Relaxed structures: Ce3ZrO8

Hydrostatic pressure was applied to Ce3ZrO8. The atoms and the lattice relaxed at each pressure.

Ce3ZrO8 (C2/m), at 5 GPa, relaxed in PBEsol:
{"group": "C2/m", "cell": {"a": 12.328, "b": 3.743, "c": 6.462, "beta": 99.9}, "sites": [["Ce", "2a", 0, 0, 0], ["Ce", "4i", 0.2482, 0, 0.7464], ["O", "4i", 0.058, 0.5, 0.1983], ["O", "4i", 0.0597, 0, 0.6747], ["O", "4i", 0.1811, 0.5, 0.561], ["O", "4i", 0.1871, 0, 0.063], ["Zr", "2d", 0, 0.5, 0.5]]}

Ce3ZrO8 (C2/m), at 10 GPa, relaxed in PBEsol:
{"group": "C2/m", "cell": {"a": 12.243, "b": 3.716, "c": 6.417, "beta": 99.89}, "sites": [["Ce", "2a", 0, 0, 0], ["Ce", "4i", 0.2483, 0, 0.7465], ["O", "4i", 0.0583, 0.5, 0.1981], ["O", "4i", 0.0595, 0, 0.6748], ["O", "4i", 0.1811, 0.5, 0.5611], ["O", "4i", 0.1872, 0, 0.0631], ["Zr", "2d", 0, 0.5, 0.5]]}

Ce3ZrO8 (C2/m), at 20 GPa, relaxed in PBEsol:
{"group": "C2/m", "cell": {"a": 12.092, "b": 3.67, "c": 6.338, "beta": 99.89}, "sites": [["Ce", "2a", 0, 0, 0], ["Ce", "4i", 0.2484, 0, 0.7465], ["O", "4i", 0.0586, 0.5, 0.1977], ["O", "4i", 0.0592, 0, 0.6751], ["O", "4i", 0.1811, 0.5, 0.5611], ["O", "4i", 0.1874, 0, 0.0632], ["Zr", "2d", 0, 0.5, 0.5]]}
